Relaxed structures: ZrCl4

In ZrCl4, every Zr atom was replaced by Ti or Sn. Each began in the structure of ZrCl4, and the atoms and the lattice relaxed within its symmetry.

TiCl4 (P2/c), relaxed in PBE+D3(BJ) (VASP):
{"group": "P2/c", "cell": {"a": 6.107, "b": 7.216, "c": 5.911, "beta": 107.83}, "sites": [["Cl", "4g", 0.2521, 0.1429, 0.0255], ["Cl", "4g", 0.2739, 0.3927, 0.5025], ["Ti", "2f", 0.5, 0.3373, 0.25]]}

TiCl4 (P2/c), relaxed in LDA (CP2K):
{"group": "P2/c", "cell": {"a": 5.894, "b": 6.927, "c": 5.759, "beta": 108.4}, "sites": [["Cl", "4g", 0.246, 0.1354, 0.0176], ["Cl", "4g", 0.2672, 0.3895, 0.5026], ["Ti", "2f", 0.5, 0.3348, 0.25]]}

SnCl4 (P2/c), relaxed in PBE+D3(BJ) (VASP):
{"group": "P2/c", "cell": {"a": 6.349, "b": 7.263, "c": 6.219, "beta": 108.4}, "sites": [["Cl", "4g", 0.2394, 0.1356, 0.019], ["Cl", "4g", 0.2719, 0.3887, 0.5126], ["Sn", "2f", 0.5, 0.3383, 0.25]]}

SnCl4 (P2/c), relaxed in LDA (CP2K):
{"group": "P2/c", "cell": {"a": 6.067, "b": 6.995, "c": 6.044, "beta": 107.93}, "sites": [["Cl", "4g", 0.2317, 0.1257, 0.0125], ["Cl", "4g", 0.2628, 0.3853, 0.5148], ["Sn", "2f", 0.5, 0.3302, 0.25]]}

TiCl4 (P2/c), held on the lattice of ZrCl4, relaxed in PBE+D3(BJ) (VASP):
{"group": "P2/c", "cell": {"a": 6.326, "b": 7.407, "c": 6.208, "beta": 108.68}, "sites": [["Cl", "4g", 0.2554, 0.1548, 0.0393], ["Cl", "4g", 0.2847, 0.3945, 0.4977], ["Ti", "2f", 0.5, 0.3456, 0.25]]}

TiCl4 (P2/c), held on the lattice of ZrCl4, relaxed in LDA (CP2K):
{"group": "P2/c", "cell": {"a": 6.095, "b": 7.125, "c": 6.039, "beta": 108.99}, "sites": [["Cl", "4g", 0.249, 0.1469, 0.0328], ["Cl", "4g", 0.2781, 0.3924, 0.4981], ["Ti", "2f", 0.5, 0.3419, 0.25]]}
